Ti4GeSSe9 (Cm)

Ti4GeSSe9 was derived from Sn4GeSSe9 (Cm; itself made from SnSe2 by substitution) by replacing Sn by Ti.

Method
The geometry is from r2SCAN+D3(BJ) (VASP, 500 eV cutoff) under symmetry constraints. Values from rev-vdW-DF2 (VASP) follow a separate relaxation.

Computing times, on virtual CPUs of a shared Intel Xeon server
Method | k-points | One run
r2SCAN+D3(BJ) (VASP) | 9×4×9 | 5.3 min on 16 CPUs
rev-vdW-DF2 (VASP) | 9×4×9 | 4.2 min on 16 CPUs
One run is the wall time to compute the 15-atom cell from scratch, at fixed geometry with those k-points, plus any analysis of its bands, orbitals and charges, which differs between methods.

The formation energy's elemental references include the S8 molecule. The density of states is a broadened average over interpolated bands, and can be 20% or more from the value at the Fermi level itself.

Structure
data_Ti4GeSSe9
_symmetry_space_group_name_H-M 'Cm'
_symmetry_Int_Tables_number 8
_cell_length_a 22.093
_cell_length_b 3.515
_cell_length_c 8.676
_cell_angle_alpha 90
_cell_angle_beta 102.82
_cell_angle_gamma 90
loop_
_atom_site_label
_atom_site_fract_x
_atom_site_fract_y
_atom_site_fract_z
S1 0.6196 0 0.5341
Ge1 0.7992 0 0.4042
Se1 0.3832 0 0.4733
Se2 0.016 0 0.7128
Se3 0.9856 0 0.2798
Se4 0.5843 0 0.0824
Se5 0.2155 0 0.3255
Se6 0.1834 0 0.8915
Se7 0.8173 0 0.1147
Se8 0.7816 0 0.6863
Se9 0.4167 0 0.9077
Ti1 0.0008 0 0.9963
Ti2 0.5999 0 0.7965
Ti3 0.1957 0 0.6095
Ti4 0.4013 0 0.1855

Properties
Method | Formation energy (eV/atom) | Volume per atom (Å³) | Density of states within 0.4 eV of E_F (states/eV per atom)
r2SCAN+D3(BJ) | −1.089 | 21.90 | 0.26
rev-vdW-DF2 | −0.967 | 21.60 | 0.36

It has no band gap in r2SCAN+D3(BJ), and the states at the Fermi level are mainly Se p and Ti d.